Relaxed structures: Hf2GeTiO8

In Hf2GeTiO8, every Ge atom was replaced by Nb or Ta. Each began in the structure of Hf2GeTiO8, and the atoms and the lattice relaxed within its symmetry.

Hf2GeTiO8 (P-4m2), unstable to distortion according to a learned potential, relaxed in PBE (VASP):
{"group": "P-4m2", "cell": {"a": 3.48, "c": 10.686}, "sites": [["Ge", "1b", 0.5, 0.5, 0], ["Hf", "2e", 0, 0, 0.2528], ["O", "2g", 0, 0.5, 0.1621], ["O", "2g", 0, 0.5, 0.4184], ["O", "2g", 0, 0.5, 0.6559], ["O", "2g", 0, 0.5, 0.9185], ["Ti", "1c", 0.5, 0.5, 0.5]]}

Hf2NbTiO8 (P-4m2), spin-polarized, unstable to distortion according to a learned potential, relaxed in PBE (VASP):
{"group": "P-4m2", "cell": {"a": 3.542, "c": 10.371}, "sites": [["Hf", "2e", 0, 0, 0.2577], ["Nb", "1b", 0.5, 0.5, 0], ["O", "2g", 0, 0.5, 0.1527], ["O", "2g", 0, 0.5, 0.4088], ["O", "2g", 0, 0.5, 0.6529], ["O", "2g", 0, 0.5, 0.9097], ["Ti", "1c", 0.5, 0.5, 0.5]]}

Hf2TaTiO8 (P-4m2), spin-polarized, unstable to distortion according to a learned potential, relaxed in PBE (VASP):
{"group": "P-4m2", "cell": {"a": 3.547, "c": 10.349}, "sites": [["Hf", "2e", 0, 0, 0.2605], ["O", "2g", 0, 0.5, 0.1505], ["O", "2g", 0, 0.5, 0.4058], ["O", "2g", 0, 0.5, 0.6519], ["O", "2g", 0, 0.5, 0.9097], ["Ta", "1b", 0.5, 0.5, 0], ["Ti", "1c", 0.5, 0.5, 0.5]]}

Hf2NbTiO8 (P-4m2), held on the lattice of Hf2GeTiO8, spin-polarized, relaxed in PBE (VASP):
{"group": "P-4m2", "cell": {"a": 3.48, "c": 10.687}, "sites": [["Hf", "2e", 0, 0, 0.2574], ["Nb", "1b", 0.5, 0.5, 0], ["O", "2g", 0, 0.5, 0.1549], ["O", "2g", 0, 0.5, 0.4116], ["O", "2g", 0, 0.5, 0.6547], ["O", "2g", 0, 0.5, 0.9123], ["Ti", "1c", 0.5, 0.5, 0.5]]}
